Relaxed structures: Co3PdGeSi3

The amount of Al in Co3PdGeSi3 was varied, by putting it in place of one Co atom in cells of 32 and 16 atoms. In each cell the atoms and the lattice relaxed.

Al substituting for Co in Co3PdGeSi3 (R3), 8.33% Al, relaxed in PBEsol:
32
Lattice="-6.4592 3.7333 -2.7002 -6.4116 -3.662 2.6852 -0.0381 7.3811 2.6731" pbc="T T T"
Ge -6.539 3.664 -1.451
Si -3.766 3.208 -0.535
Si -7.485 6.204 -0.536
Si -8.098 1.742 -0.439
Co -8.701 -0.433 0.403
Co -5.716 2.423 0.4
Co -1.63 3.82 0.39
Co -8.995 7.822 0.441
Co -4.884 9.427 0.386
Co -2.316 -0.533 0.465
Co -12.197 2.264 0.468
Co -7.955 3.972 0.462
Al -5.521 4.974 0.475
Ge -6.424 0.046 1.307
Ge -9.658 5.606 1.316
Ge -3.102 5.55 1.36
Pd -6.437 7.418 1.44
Pd -3.247 1.789 1.496
Pd -9.729 1.912 1.551
Si -11.3 3.695 2.09
Si -8.072 -2.001 2.208
Si -3.893 -0.452 2.159
Si -7.39 2.492 2.158
Si -0.646 5.128 2.197
Si -10.655 8.021 2.202
Si -4.207 7.954 2.153
Si -7.217 5.265 2.337
Si -4.78 3.424 2.361
Co -4.922 5.645 2.945
Co -5.562 1.348 3.07
Co -9.032 4.112 3.103
Pd -6.467 3.732 4.148

Al substituting for Co in Co3PdGeSi3 (R3), 16.7% Al, relaxed in PBEsol:
16
Lattice="-6.4813 0.0017 0.02 3.2421 -5.5445 0.0144 3.2242 -1.8721 5.466" pbc="T T T"
Co -4.977 -1.803 0.268
Co -2.356 -0.511 0.433
Co -2.623 -3.397 0.587
Ge 3.213 -5.622 1.221
Pd -0.146 -3.732 1.678
Si -0.644 -6.099 2.121
Si 2.159 -3.096 2.202
Si -1.625 -1.863 2.208
Co 1.811 -5.246 3.244
Co 0.739 -1.306 3.186
Al -2.307 -4.305 3.273
Pd -3.139 -1.861 4.093
Ge 0.121 -3.721 4.156
Si 2.291 -6.787 4.983
Si 4.894 -5.885 5.175
Si 2.471 -4.085 5.175

Al substituting for Co in Co3PdGeSi3 (R3), 16.7% Al, relaxed in r2SCAN:
16
Lattice="-6.4903 -0.0001 0.014 3.2451 -5.546 0.0156 3.2334 -1.8702 5.4846" pbc="T T T"
Co -4.986 -1.809 0.257
Co -2.368 -0.507 0.426
Co -2.629 -3.411 0.578
Ge 3.212 -5.628 1.227
Pd -0.152 -3.734 1.697
Si -0.658 -6.118 2.107
Si 2.173 -3.099 2.202
Si -1.638 -1.856 2.197
Co 0.746 -1.298 3.203
Co 1.825 -5.233 3.273
Al -2.306 -4.311 3.284
Pd -3.13 -1.859 4.089
Ge 0.135 -3.714 4.168
Si 2.297 -6.783 5.002
Si 4.904 -5.885 5.201
Si 2.48 -4.085 5.203
